Computed properties of AgLa2Zn3Al4 (P-4m2)

AgLa2Zn3Al4 was built from MgLa2Zn3Al4 (P-4m2) by replacing Mg by Ag.

Method
r2SCAN: meta-GGA DFT, gave the structure
PBEsol: plane-wave DFT, relaxed for itself
PET-MAD-S 1.6: machine-learned potential, relaxed for itself

Computing times, on virtual CPUs of a shared AMD EPYC server
Method | k-points | One run
r2SCAN | 7×7×3 | 41 s on 1 CPU
PBEsol | 7×7×3 | 29 s on 1 CPU
PET-MAD-S 1.6 | n/a | under 1 s on 1 CPU
One run is the wall time to compute the 10-atom cell from scratch, at fixed geometry with those k-points, plus any analysis of its bands, orbitals and charges, which differs between methods.

The resistivity is only the part that phonons cause in a perfect, ordered crystal, by the Boltzmann equation with harmonic phonons and no thermal expansion. In tests, half of 74 compounds measured 1.1 to 2 times r2SCAN's value, or 1.2 to 2.1 times PBEsol's, in part from their defects. A quarter measured more, carbides often several times as much, and a few about a third less than was computed. The mean over directions is the inverse of the mean conductivity, and is near a polycrystal's value.

Structure
{"space_group": "P-4m2 (No. 115)", "abc_angstrom": [4.335, 4.335, 10.78], "angles": [90, 90, 90], "sites": [["Ag", "1a", 0, 0, 0], ["Al", "1c", 0.5, 0.5, 0.5], ["Al", "1d", 0, 0, 0.5], ["Al", "2g", 0.5, 0, 0.1308], ["Zn", "1b", 0.5, 0.5, 0], ["Zn", "2g", 0.5, 0, 0.3655], ["La", "2g", 0, 0.5, 0.2522]]}

Stability
At 0 K, r2SCAN finds no imaginary vibration in a supercell of 180 atoms.

Properties
Method | Formation energy (eV/atom) | Volume per atom (Å³) | Resistivity from phonons at 300 K (mean over directions), in μΩ cm | Bulk modulus (GPa)
r2SCAN | −0.459 | 20.26 | 18.4 | n/a
PBEsol | −0.420 | 19.74 | 19.1 | 81
PET-MAD-S 1.6 | −0.464 | 19.95 | n/a | 76

It has no band gap in r2SCAN, and the states at the Fermi level are mainly La d and Al p.